Relaxed structures: TiN

The amount of Zr in TiN was varied, by putting it in place of one Ti atom in cells of 32, 16 and 8 atoms. In each cell the atoms and the lattice relaxed.

Zr substituting for Ti in TiN (Fm-3m), 6.25% Zr, relaxed in PBEsol (VASP):
{"group": "Im-3m", "cell": {"a": 8.466}, "sites": [["N", "8c", 0.25, 0.25, 0.25], ["N", "12d", 0, 0.25, 0.5], ["N", "12e", 0, 0, 0.2567], ["Ti", "6b", 0, 0, 0.5], ["Ti", "24h", 0, 0.2529, 0.2529], ["Zr", "2a", 0, 0, 0]]}

Zr substituting for Ti in TiN (Fm-3m), 12.5% Zr, relaxed in PBEsol (VASP):
{"group": "Fm-3m", "cell": {"a": 8.515}, "sites": [["N", "8c", 0.25, 0.25, 0.25], ["N", "24e", 0, 0, 0.2564], ["Ti", "4b", 0, 0, 0.5], ["Ti", "24d", 0, 0.25, 0.25], ["Zr", "4a", 0, 0, 0]]}

Zr substituting for Ti in TiN (Fm-3m), 25% Zr, relaxed in PBEsol (VASP):
{"group": "Pm-3m", "cell": {"a": 4.316}, "sites": [["N", "1b", 0.5, 0.5, 0.5], ["N", "3d", 0, 0, 0.5], ["Ti", "3c", 0, 0.5, 0.5], ["Zr", "1a", 0, 0, 0]]}
